Crystal record: Ti7VC4 (R3m)

Ti7VC4 was built from Ti7TaC4 (R3m; itself made from Ti2C by substitution) by replacing Ta by V.

Our DFT code relaxed the cell in r2SCAN, with our DFT code's soft PAW datasets, plane waves to 500 eV, Gaussian smearing of 0.1 eV. A copy was also relaxed with PBEsol (our DFT code) and the machine-learned potential MACE-MPA-0.

Computing times, on virtual CPUs of a shared AMD EPYC server
Method | k-points | One run
r2SCAN (our DFT code) | 6×6×6 | 56 s on 1 CPU
PBEsol (our DFT code) | 6×6×6 | 57 s on 1 CPU
TM (VASP) | 6×6×6 | not given
MACE-MPA-0 | n/a | under 1 s on 1 CPU
One run is the wall time to compute the 12-atom cell from scratch, at fixed geometry with those k-points, plus any analysis of its bands, orbitals and charges, which differs between methods.

The formation energy's elemental references include diamond-cubic C. The density of states is a broadened average over interpolated bands, and can be 20% or more from the value at the Fermi level itself.

The crystal is trigonal (R3m). Its primitive cell in extended XYZ format, in Å:
12
Lattice="3.0196 1.7433 4.9545 -3.0196 1.7433 4.9545 0 -3.4867 4.9545" pbc="T T T"
C 0 -1.769 4.313
C 1.532 0.884 4.313
C -1.532 0.884 4.313
C 0 0 1.857
Ti -1.565 -0.904 10.521
Ti 0 1.807 10.521
Ti 1.565 -0.904 10.521
Ti 0 0 5.443
Ti 0 -1.81 8.06
Ti 1.568 0.905 8.06
Ti -1.568 0.905 8.06
V 0 0 13.198

Property | Method and value
Formation energy (eV/atom) | r2SCAN gives −0.752, PBEsol gives −0.685, MACE-MPA-0 gives −0.641
Volume per atom (Å³) | r2SCAN gives 13.04, PBEsol gives 12.72, MACE-MPA-0 gives 13.05
Bulk modulus (GPa) | PBEsol gives 147, MACE-MPA-0 gives 135
Density of states within 0.4 eV of E_F (states/eV per atom) | r2SCAN gives 0.59, PBEsol gives 0.62
Shear modulus (GPa) | PBEsol gives 71, MACE-MPA-0 gives 61

It has no band gap in r2SCAN, and the states at the Fermi level are mainly Ti d.

At 0 K, r2SCAN finds no imaginary vibration in a supercell of 96 atoms.